Relaxed structures: Nb2Ni2GeSi

In Nb2Ni2GeSi, every Nb atom was replaced by Ti, V or Zr. Each began in the structure of Nb2Ni2GeSi, and the atoms and the lattice relaxed within its symmetry.

Nb2Ni2GeSi (P4mm), relaxed in r2SCAN+rVV10 (our DFT code):
{"group": "P4mm", "cell": {"a": 3.576, "c": 6.461}, "sites": [["Ge", "1a", 0, 0, 0.4133], ["Nb", "1a", 0, 0, 0.9995], ["Nb", "1b", 0.5, 0.5, 0.2809], ["Ni", "2c", 0, 0.5, 0.6529], ["Si", "1b", 0.5, 0.5, 0.8739]]}

Nb2Ni2GeSi (P4mm), relaxed in r2SCAN-L (VASP):
{"group": "P4mm", "cell": {"a": 3.593, "c": 6.5}, "sites": [["Ge", "1a", 0, 0, 0.4121], ["Nb", "1a", 0, 0, 0.9995], ["Nb", "1b", 0.5, 0.5, 0.2797], ["Ni", "2c", 0, 0.5, 0.6536], ["Si", "1b", 0.5, 0.5, 0.8751]]}

Ti2Ni2GeSi (P4mm), relaxed in PBEsol (our DFT code):
{"group": "P4mm", "cell": {"a": 3.602, "c": 6.179}, "sites": [["Ge", "1a", 0, 0, 0.3932], ["Ni", "2c", 0, 0.5, 0.6516], ["Si", "1b", 0.5, 0.5, 0.8916], ["Ti", "1a", 0, 0, 0.9755], ["Ti", "1b", 0.5, 0.5, 0.3099]]}

Ti2Ni2GeSi (P4mm), relaxed in r2SCAN+rVV10 (our DFT code):
{"group": "P4mm", "cell": {"a": 3.612, "c": 6.192}, "sites": [["Ge", "1a", 0, 0, 0.394], ["Ni", "2c", 0, 0.5, 0.6519], ["Si", "1b", 0.5, 0.5, 0.8906], ["Ti", "1a", 0, 0, 0.975], ["Ti", "1b", 0.5, 0.5, 0.3102]]}

Ti2Ni2GeSi (P4mm), relaxed in r2SCAN-L (VASP):
{"group": "P4mm", "cell": {"a": 3.636, "c": 6.207}, "sites": [["Ge", "1a", 0, 0, 0.3915], ["Ni", "2c", 0, 0.5, 0.6524], ["Si", "1b", 0.5, 0.5, 0.893], ["Ti", "1a", 0, 0, 0.9731], ["Ti", "1b", 0.5, 0.5, 0.3111]]}

V2Ni2GeSi (P4mm), relaxed in PBEsol (our DFT code):
{"group": "P4mm", "cell": {"a": 3.446, "c": 6.247}, "sites": [["Ge", "1a", 0, 0, 0.3951], ["Ni", "2c", 0, 0.5, 0.6536], ["Si", "1b", 0.5, 0.5, 0.8919], ["V", "1a", 0, 0, 0.0001], ["V", "1b", 0.5, 0.5, 0.2792]]}

V2Ni2GeSi (P4mm), relaxed in r2SCAN+rVV10 (our DFT code):
{"group": "P4mm", "cell": {"a": 3.446, "c": 6.267}, "sites": [["Ge", "1a", 0, 0, 0.3966], ["Ni", "2c", 0, 0.5, 0.654], ["Si", "1b", 0.5, 0.5, 0.8906], ["V", "1a", 0, 0, 0.0014], ["V", "1b", 0.5, 0.5, 0.277]]}

V2Ni2GeSi (P4mm), relaxed in r2SCAN-L (VASP):
{"group": "P4mm", "cell": {"a": 3.47, "c": 6.297}, "sites": [["Ge", "1a", 0, 0, 0.3954], ["Ni", "2c", 0, 0.5, 0.6548], ["Si", "1b", 0.5, 0.5, 0.8917], ["V", "1a", 0, 0, 0.0002], ["V", "1b", 0.5, 0.5, 0.2768]]}

Zr2Ni2GeSi (P4mm), relaxed in PBEsol (our DFT code):
{"group": "P4mm", "cell": {"a": 3.776, "c": 6.37}, "sites": [["Ge", "1a", 0, 0, 0.411], ["Ni", "2c", 0, 0.5, 0.651], ["Si", "1b", 0.5, 0.5, 0.8735], ["Zr", "1a", 0, 0, 0.9729], ["Zr", "1b", 0.5, 0.5, 0.3141]]}

Zr2Ni2GeSi (P4mm), relaxed in r2SCAN+rVV10 (our DFT code):
{"group": "P4mm", "cell": {"a": 3.792, "c": 6.39}, "sites": [["Ge", "1a", 0, 0, 0.412], ["Ni", "2c", 0, 0.5, 0.6512], ["Si", "1b", 0.5, 0.5, 0.872], ["Zr", "1a", 0, 0, 0.972], ["Zr", "1b", 0.5, 0.5, 0.3151]]}

Zr2Ni2GeSi (P4mm), relaxed in r2SCAN-L (VASP):
{"group": "P4mm", "cell": {"a": 3.808, "c": 6.419}, "sites": [["Ge", "1a", 0, 0, 0.4093], ["Ni", "2c", 0, 0.5, 0.6517], ["Si", "1b", 0.5, 0.5, 0.8745], ["Zr", "1a", 0, 0, 0.9715], ["Zr", "1b", 0.5, 0.5, 0.3147]]}

Zr2Ni2GeSi (P4mm), held on the lattice of Nb2Ni2GeSi, relaxed in r2SCAN (our DFT code):
{"group": "P4mm", "cell": {"a": 3.584, "c": 6.476}, "sites": [["Ge", "1a", 0, 0, 0.4124], ["Ni", "2c", 0, 0.5, 0.6512], ["Si", "1b", 0.5, 0.5, 0.8734], ["Zr", "1a", 0, 0, 0.9854], ["Zr", "1b", 0.5, 0.5, 0.2999]]}

Zr2Ni2GeSi (P4mm), held on the lattice of Nb2Ni2GeSi, relaxed in PBEsol (our DFT code):
{"group": "P4mm", "cell": {"a": 3.569, "c": 6.443}, "sites": [["Ge", "1a", 0, 0, 0.411], ["Ni", "2c", 0, 0.5, 0.6509], ["Si", "1b", 0.5, 0.5, 0.8751], ["Zr", "1a", 0, 0, 0.986], ["Zr", "1b", 0.5, 0.5, 0.2995]]}

Zr2Ni2GeSi (P4mm), held on the lattice of Nb2Ni2GeSi, relaxed in r2SCAN+rVV10 (our DFT code):
{"group": "P4mm", "cell": {"a": 3.576, "c": 6.461}, "sites": [["Ge", "1a", 0, 0, 0.4125], ["Ni", "2c", 0, 0.5, 0.6511], ["Si", "1b", 0.5, 0.5, 0.8734], ["Zr", "1a", 0, 0, 0.9857], ["Zr", "1b", 0.5, 0.5, 0.2997]]}

Zr2Ni2GeSi (P4mm), held on the lattice of Nb2Ni2GeSi, relaxed in r2SCAN-L (VASP):
{"group": "P4mm", "cell": {"a": 3.593, "c": 6.5}, "sites": [["Ge", "1a", 0, 0, 0.4112], ["Ni", "2c", 0, 0.5, 0.6516], ["Si", "1b", 0.5, 0.5, 0.8748], ["Zr", "1a", 0, 0, 0.9857], ["Zr", "1b", 0.5, 0.5, 0.2988]]}
